Computed properties of IrCo4Pt2 (R3m)

This crystal was derived from IrCo4Ni2 (R3m; itself made from Co by substitution) by replacing Ni by Pt.

Method
The geometry is from PBEsol (VASP, 450 eV cutoff) under symmetry constraints. Single-point runs followed with r2SCAN (VASP). Values from the machine-learned potential MACE-MPA-0 follow a separate relaxation.

Computing times, on virtual CPUs of a shared Intel Xeon server
Method | k-points | One run
PBEsol (VASP) | 15×15×15 | not given
r2SCAN (VASP) | 15×15×15 | not given
MACE-MPA-0 | n/a | under 1 s on 1 CPU
PBEsol+DMFT (w2dynamics) | 14×14×14 | 18 min on 16 CPUs
One run is the wall time to compute the 7-atom cell from scratch, at fixed geometry with those k-points, plus any analysis of its bands, orbitals and charges, which differs between methods. DMFT's k-points and times are for primitive cells, which can have fewer atoms, and one run covers its bands and all the iterations of its loop.

The density of states is a broadened average over interpolated bands, and can be 20% or more from the value at the Fermi level itself. The spins were started parallel, and another order may lie lower.

Structure
The crystal is trigonal (R3m). Its primitive cell in POSCAR format:
IrCo4Pt2
1.0
1.3177 -2.2823 0
1.3177 2.2823 0
-1.3177 -0.7608 14.6289
Co Pt Ir
4 2 1
Direct
0.7173 0.4345 0.1518
0.4267 0.8534 0.28
0.8587 0.7175 0.5762
0.5676 0.1352 0.7028
0.1427 0.2853 0.428
0.2832 0.5664 0.8495
0.0038 0.0077 0.0115

Stability
At 0 K, MACE-MPA-0 finds no imaginary vibration at the zone centre. In PBEsol it is unstable against its elements.

Properties
Property | PBEsol | MACE-MPA-0 | r2SCAN
Formation energy (eV/atom) | 0.056 | 0.040 | n/a
Spin moment per atom (μB) | 1.03 | n/a | 1.25
Volume per atom (Å³) | 12.57 | 13.20 | n/a
Bulk modulus (GPa) | n/a | 243 | n/a
Density of states at E_F (states/eV per atom) | 1.16 | n/a | 0.88

It has no band gap in PBEsol, and the states at the Fermi level are mainly Co d and Pt d. Dynamical mean-field theory (PBEsol+DMFT in w2dynamics; U = 7.3 eV and J = 0.88 eV on Co d) describes the paramagnet at 600 K. Such results depend on U and J. The paramagnet is a metal whose quasiparticles are damped, so its mass enhancement is rough. It has a mass enhancement of 2.3 and unscreened d moments of up to 1.1 μB.